Relaxed structures: CdGePAs

In CdGePAs, one As atom in 7 was replaced by Si, S or Se. All runs used one cell of 28 atoms, in which the atoms and the lattice relaxed.

Si substituting for As in CdGePAs (R3m), 1 in 7, relaxed in PBEsol (VASP):
{"group": "R3", "cell": {"a": 10.669, "c": 20.419}, "sites": [["As", "9b", 0.0673, 0.2456, 0.6433], ["As", "9b", 0.1472, 0.7238, 0.9763], ["Cd", "3a", 0, 0, 0.3603], ["Cd", "9b", 0.0422, 0.228, 0.0285], ["Cd", "9b", 0.1529, 0.7368, 0.3569], ["Ge", "3a", 0, 0, 0.8573], ["Ge", "9b", 0.0511, 0.2409, 0.5265], ["Ge", "9b", 0.1427, 0.716, 0.8593], ["P", "3a", 0, 0, 0.4854], ["P", "9b", 0.0481, 0.2384, 0.1523], ["P", "9b", 0.1446, 0.7153, 0.4817], ["Si", "3a", 0, 0, 0.9728]]}

S substituting for As in CdGePAs (R3m), 1 in 7, relaxed in PBEsol (VASP):
{"group": "R3", "cell": {"a": 10.792, "c": 20.067}, "sites": [["As", "9b", 0.0546, 0.2438, 0.2155], ["As", "9b", 0.1401, 0.7131, 0.5501], ["Cd", "3a", 0, 0, 0.9284], ["Cd", "9b", 0.0483, 0.2323, 0.5952], ["Cd", "9b", 0.1508, 0.7207, 0.9301], ["Ge", "3a", 0, 0, 0.4267], ["Ge", "9b", 0.0466, 0.2362, 0.0972], ["Ge", "9b", 0.1417, 0.7102, 0.432], ["P", "3a", 0, 0, 0.0554], ["P", "9b", 0.0445, 0.2331, 0.7224], ["P", "9b", 0.1379, 0.7153, 0.0568], ["S", "3a", 0, 0, 0.5414]]}

Se substituting for As in CdGePAs (R3m), 1 in 7, relaxed in PBEsol (VASP):
{"group": "R3", "cell": {"a": 10.823, "c": 20.152}, "sites": [["As", "9b", 0.0513, 0.2391, 0.2159], ["As", "9b", 0.1411, 0.7123, 0.5488], ["Cd", "3a", 0, 0, 0.9286], ["Cd", "9b", 0.0494, 0.2418, 0.5965], ["Cd", "9b", 0.1463, 0.7184, 0.9305], ["Ge", "3a", 0, 0, 0.4226], ["Ge", "9b", 0.0467, 0.2345, 0.0978], ["Ge", "9b", 0.1402, 0.7084, 0.431], ["P", "3a", 0, 0, 0.0553], ["P", "9b", 0.044, 0.2354, 0.7229], ["P", "9b", 0.1338, 0.717, 0.0565], ["Se", "3a", 0, 0, 0.544]]}
